Relaxed structures: CoFe

The outermost plane of Fe on both faces of a (110) film of CoFe was replaced by Al, Pd or Ag. The film has 10 atoms in its cell. They relaxed, at the in-plane lattice that an earlier step gave it.

A (110) film of CoFe, about 10 Å thick, with Al for the outermost Fe, spin-polarized, relaxed in PBEsol:
10
Lattice="2.8021 0 0 0 3.9628 0 0 0 20.9705" pbc="T T F"
Al 1.401 0 6.419
Co 0 1.981 6.646
Co 0 0 8.546
Fe 1.401 1.981 8.49
Fe 1.401 0 10.485
Co 0 1.981 10.485
Co 0 0 12.425
Fe 1.401 1.981 12.481
Co 0 1.981 14.324
Al 1.401 0 14.552

A (110) film of CoFe, about 10 Å thick, with Pd for the outermost Fe, spin-polarized, relaxed in PBEsol:
10
Lattice="2.8021 0 0 0 3.9628 0 0 0 20.9705" pbc="T T F"
Pd 1.401 0 6.285
Co 0 1.981 6.682
Co 0 0 8.518
Fe 1.401 1.981 8.517
Fe 1.401 0 10.485
Co 0 1.981 10.485
Co 0 0 12.453
Fe 1.401 1.981 12.454
Co 0 1.981 14.288
Pd 1.401 0 14.686

A (110) film of CoFe, about 10 Å thick, with Ag for the outermost Fe, spin-polarized, relaxed in PBEsol:
10
Lattice="2.8021 0 0 0 3.9628 0 0 0 20.9705" pbc="T T F"
Ag 1.401 0 6.043
Co 0 1.981 6.754
Co 0 0 8.505
Fe 1.401 1.981 8.544
Fe 1.401 0 10.485
Co 0 1.981 10.485
Fe 1.401 1.981 12.427
Co 0 0 12.465
Co 0 1.981 14.217
Ag 1.401 0 14.928
